Crystal record: TaVNb2N4 (Pmm2)

TaVNb2N4 was derived from TaNbN2 (P-6m2; itself made from NbN by substitution) by making a 1 + 1 superlattice of Ta and V (10-10) planes.

How was it computed?
We optimised the atoms and lattice with plane-wave LDA in Quantum ESPRESSO, keeping the symmetry. For comparison we relaxed it with the machine-learned potential PET-OMat-S.

Computing times, on virtual CPUs of a shared server
Method | k-points | One run
LDA (Quantum ESPRESSO) | 12×7×6 | 92 s on 8 CPUs
SCAN (VASP) | 12×7×6 | not given
PET-OMat-S | n/a | under 1 s on 1 CPU
One run is the wall time to compute the 8-atom cell from scratch, at fixed geometry with those k-points, plus any analysis of its bands, orbitals and charges, which differs between methods.

The density of states is a broadened average over interpolated bands, and can be 20% or more from the value at the Fermi level itself.

Where are the atoms?
The crystal is orthorhombic (Pmm2). Its primitive cell in POSCAR format:
TaVNb2N4
1.0
-2.8736 0 0
0 0 -4.9568
0 -5.5811 0
N Nb V Ta
4 2 1 1
Direct
0 0.6715 0.7403
0.5 0.1623 0.7433
0 0.6715 0.2597
0.5 0.1623 0.2567
0.5 0.8331 0
0 0.3329 0
0.5 0.831 0.5
0 0.3355 0.5

What is known of its stability?
At 0 K, PET-OMat-S finds no imaginary vibration in a supercell of 32 atoms.

What does the calculation predict?
Property | Method and value
Formation energy (eV/atom) | LDA gives −1.550, PET-OMat-S gives −1.149
Volume per atom (Å³) | LDA gives 9.94, PET-OMat-S gives 10.49
Bulk modulus (GPa) | PET-OMat-S gives 324
Density of states within 0.4 eV of E_F (states/eV per atom) | LDA gives 0.14

It has no band gap in LDA, and the states at the Fermi level are mainly Nb d and V d.